Relaxed structures: TiTa

The crystal structure of TiTa was changed from P-6m2 to CuPt type, Cmmm or CsCl type. The composition was held, and the atoms and the lattice relaxed within each structure's symmetry.

TiTa (P-6m2), unstable to distortion according to a learned potential, relaxed in PBEsol (GPAW):
{"group": "P-6m2", "cell": {"a": 2.889, "c": 4.817}, "sites": [["Ta", "1e", "2/3", "1/3", 0], ["Ti", "1b", 0, 0, 0.5]]}
